Relaxed structures: PdCoO2

Shear strain was applied to PdCoO2 between [11-20] and [1-100]. The strain is the decrease of the right angle between them, in hundredths of a radian. Only the atoms relaxed in the strained cells.

PdCoO2 (R-3m), +1.2% shear strain between [11-20] and [1-100], relaxed in r2SCAN (our DFT code):
{"group": "P-1", "cell": {"a": 2.812, "b": 2.826, "c": 6.136, "alpha": 76.78, "beta": 76.8, "gamma": 60.52}, "sites": [["Co", "1a", 0, 0, 0], ["O", "2i", 0.3874, 0.3891, 0.8379], ["Pd", "1h", 0.5, 0.5, 0.5]]}

PdCoO2 (R-3m), +1.2% shear strain between [11-20] and [1-100], relaxed in PBEsol (our DFT code):
{"group": "P-1", "cell": {"a": 2.8, "b": 2.815, "c": 6.095, "alpha": 76.74, "beta": 76.77, "gamma": 60.52}, "sites": [["Co", "1a", 0, 0, 0], ["O", "2i", 0.3874, 0.3892, 0.8378], ["Pd", "1h", 0.5, 0.5, 0.5]]}

PdCoO2 (R-3m), +1.2% shear strain between [11-20] and [1-100], relaxed in r2SCAN+rVV10 (our DFT code):
{"group": "P-1", "cell": {"a": 2.8, "b": 2.815, "c": 6.125, "alpha": 76.81, "beta": 76.83, "gamma": 60.52}, "sites": [["Co", "1a", 0, 0, 0], ["O", "2i", 0.3875, 0.3893, 0.8375], ["Pd", "1h", 0.5, 0.5, 0.5]]}

PdCoO2 (R-3m), +2.4% shear strain between [11-20] and [1-100], relaxed in r2SCAN (our DFT code):
{"group": "P-1", "cell": {"a": 2.797, "b": 2.826, "c": 6.133, "alpha": 76.87, "beta": 76.91, "gamma": 61.03}, "sites": [["Co", "1a", 0, 0, 0], ["O", "2i", 0.3874, 0.3909, 0.8379], ["Pd", "1h", 0.5, 0.5, 0.5]]}

PdCoO2 (R-3m), +2.4% shear strain between [11-20] and [1-100], relaxed in PBEsol (our DFT code):
{"group": "P-1", "cell": {"a": 2.786, "b": 2.815, "c": 6.093, "alpha": 76.83, "beta": 76.88, "gamma": 61.03}, "sites": [["Co", "1a", 0, 0, 0], ["O", "2i", 0.3875, 0.3909, 0.8378], ["Pd", "1h", 0.5, 0.5, 0.5]]}

PdCoO2 (R-3m), +2.4% shear strain between [11-20] and [1-100], relaxed in r2SCAN+rVV10 (our DFT code):
{"group": "P-1", "cell": {"a": 2.785, "b": 2.815, "c": 6.123, "alpha": 76.9, "beta": 76.95, "gamma": 61.03}, "sites": [["Co", "1a", 0, 0, 0], ["O", "2i", 0.3876, 0.3912, 0.8375], ["Pd", "1h", 0.5, 0.5, 0.5]]}

PdCoO2 (R-3m), +3.6% shear strain between [11-20] and [1-100], relaxed in r2SCAN (our DFT code):
{"group": "P-1", "cell": {"a": 2.782, "b": 2.827, "c": 6.131, "alpha": 76.95, "beta": 77.03, "gamma": 61.56}, "sites": [["Co", "1a", 0, 0, 0], ["O", "2i", 0.3875, 0.3926, 0.8379], ["Pd", "1h", 0.5, 0.5, 0.5]]}

PdCoO2 (R-3m), +3.6% shear strain between [11-20] and [1-100], relaxed in PBEsol (our DFT code):
{"group": "P-1", "cell": {"a": 2.771, "b": 2.816, "c": 6.091, "alpha": 76.92, "beta": 76.99, "gamma": 61.56}, "sites": [["Co", "1a", 0, 0, 0], ["O", "2i", 0.3876, 0.3927, 0.8377], ["Pd", "1h", 0.5, 0.5, 0.5]]}

PdCoO2 (R-3m), +3.6% shear strain between [11-20] and [1-100], relaxed in AM05 (VASP):
{"group": "P-1", "cell": {"a": 2.77, "b": 2.814, "c": 6.084, "alpha": 76.91, "beta": 76.99, "gamma": 61.56}, "sites": [["Co", "1a", 0, 0, 0], ["O", "2i", 0.3877, 0.3927, 0.8375], ["Pd", "1h", 0.5, 0.5, 0.5]]}

PdCoO2 (R-3m), +3.6% shear strain between [11-20] and [1-100], relaxed in r2SCAN+rVV10 (our DFT code):
{"group": "P-1", "cell": {"a": 2.771, "b": 2.815, "c": 6.12, "alpha": 76.99, "beta": 77.06, "gamma": 61.56}, "sites": [["Co", "1a", 0, 0, 0], ["O", "2i", 0.3877, 0.393, 0.8374], ["Pd", "1h", 0.5, 0.5, 0.5]]}
